Relaxed structures: HfN

The amount of S in HfN was varied, by putting it in place of one N atom in cells of 54, 32 and 16 atoms. In each cell the atoms and the lattice relaxed.

S substituting for N in HfN (Fm-3m), 3.7% S, relaxed in PBE:
{"group": "Fm-3m", "cell": {"a": 13.72}, "sites": [["Hf", "4a", 0, 0, 0], ["Hf", "24e", 0, 0, 0.3215], ["Hf", "32f", 0.1667, 0.1667, 0.3333], ["Hf", "48h", 0, 0.1673, 0.1673], ["N", "24e", 0, 0, 0.1626], ["N", "32f", 0.1667, 0.1667, 0.1667], ["N", "48i", 0, 0.1671, 0.3329], ["S", "4b", 0, 0, 0.5]]}

S substituting for N in HfN (Fm-3m), 6.25% S, relaxed in PBE:
{"group": "Im-3m", "cell": {"a": 9.189}, "sites": [["Hf", "8c", 0.25, 0.25, 0.25], ["Hf", "12d", 0, 0.25, 0.5], ["Hf", "12e", 0, 0, 0.2687], ["N", "6b", 0, 0, 0.5], ["N", "24h", 0, 0.25, 0.25], ["S", "2a", 0, 0, 0]]}

S substituting for N in HfN (Fm-3m), 12.5% S, relaxed in PBE:
{"group": "Fm-3m", "cell": {"a": 9.281}, "sites": [["Hf", "8c", 0.25, 0.25, 0.25], ["Hf", "24e", 0, 0, 0.2326], ["N", "4a", 0, 0, 0], ["N", "24d", 0, 0.25, 0.25], ["S", "4b", 0, 0, 0.5]]}
